Relaxed structures: Ge3Si3N8

In Ge3Si3N8, one Ge atom in 6 (6-fold site) was replaced by Ga, In or Sb. All runs used one cell of 28 atoms, in which the atoms and the lattice relaxed.

Ga substituting for Ge (6-fold site) in Ge3Si3N8 (R-3m), 1 in 6, spin-polarized, relaxed in PBEsol (VASP):
{"group": "R-3m", "cell": {"a": 5.645, "c": 27.76}, "sites": [["Ga", "3b", 0, 0, 0.5], ["Ge", "3a", 0, 0, 0], ["Ge", "6c", 0, 0, 0.1885], ["Ge", "6c", 0, 0, 0.3119], ["N", "6c", 0, 0, 0.1199], ["N", "6c", 0, 0, 0.3801], ["N", "18h", 0.0203, 0.5101, 0.12], ["N", "18h", 0.0255, 0.5128, 0.6215], ["Si", "18h", 0.0007, 0.5003, 0.2498]]}

In substituting for Ge (6-fold site) in Ge3Si3N8 (R-3m), 1 in 6, spin-polarized, relaxed in PBEsol (VASP):
{"group": "R-3m", "cell": {"a": 5.675, "c": 28.217}, "sites": [["Ge", "3a", 0, 0, 0], ["Ge", "6c", 0, 0, 0.1896], ["Ge", "6c", 0, 0, 0.3117], ["In", "3b", 0, 0, 0.5], ["N", "6c", 0, 0, 0.1197], ["N", "6c", 0, 0, 0.3794], ["N", "18h", 0.0112, 0.5056, 0.1165], ["N", "18h", 0.0277, 0.5139, 0.6223], ["Si", "18h", 0.0013, 0.5006, 0.7486]]}

Sb substituting for Ge (6-fold site) in Ge3Si3N8 (R-3m), 1 in 6, relaxed in PBEsol (VASP):
{"group": "R-3m", "cell": {"a": 5.668, "c": 28.499}, "sites": [["Ge", "3a", 0, 0, 0], ["Ge", "6c", 0, 0, 0.1887], ["Ge", "6c", 0, 0, 0.3123], ["N", "6c", 0, 0, 0.1174], ["N", "6c", 0, 0, 0.3803], ["N", "18h", 0.0168, 0.5084, 0.118], ["N", "18h", 0.0252, 0.5126, 0.6222], ["Sb", "3b", 0, 0, 0.5], ["Si", "18h", 0.0031, 0.5016, 0.7478]]}
